Relaxed structures: BaO

In BaO, one Ba atom in 16 was replaced by Zr or Ce. All runs used one cell of 32 atoms, in which the atoms and the lattice relaxed.

BaO (Fm-3m), relaxed in r2SCAN-L (VASP):
{"group": "Fm-3m", "cell": {"a": 5.532}, "sites": [["Ba", "4a", 0, 0, 0], ["O", "4b", 0, 0, 0.5]]}

Zr substituting for Ba in BaO (Fm-3m), 1 in 16, spin-polarized, relaxed in r2SCAN (VASP):
{"group": "Im-3m", "cell": {"a": 10.921}, "sites": [["Ba", "6b", 0, 0, 0.5], ["Ba", "24h", 0, 0.2471, 0.2471], ["O", "8c", 0.25, 0.25, 0.25], ["O", "12d", 0, 0.25, 0.5], ["O", "12e", 0, 0, 0.2005], ["Zr", "2a", 0, 0, 0]]}

Zr substituting for Ba in BaO (Fm-3m), 1 in 16, spin-polarized, relaxed in PBEsol (VASP):
{"group": "Im-3m", "cell": {"a": 10.812}, "sites": [["Ba", "6b", 0, 0, 0.5], ["Ba", "24h", 0, 0.2472, 0.2472], ["O", "8c", 0.25, 0.25, 0.25], ["O", "12d", 0, 0.25, 0.5], ["O", "12e", 0, 0, 0.2015], ["Zr", "2a", 0, 0, 0]]}

Zr substituting for Ba in BaO (Fm-3m), 1 in 16, spin-polarized, relaxed in r2SCAN-L (VASP):
{"group": "Im-3m", "cell": {"a": 10.906}, "sites": [["Ba", "6b", 0, 0, 0.5], ["Ba", "24h", 0, 0.2472, 0.2472], ["O", "8c", 0.25, 0.25, 0.25], ["O", "12d", 0, 0.25, 0.5], ["O", "12e", 0, 0, 0.2011], ["Zr", "2a", 0, 0, 0]]}

Zr substituting for Ba in BaO (Fm-3m), 1 in 16, spin-polarized, relaxed in LDA (SIESTA):
{"group": "Im-3m", "cell": {"a": 10.749}, "sites": [["Ba", "6b", 0, 0, 0.5], ["Ba", "24h", 0, 0.2473, 0.2473], ["O", "8c", 0.25, 0.25, 0.25], ["O", "12d", 0, 0.25, 0.5], ["O", "12e", 0, 0, 0.202], ["Zr", "2a", 0, 0, 0]]}
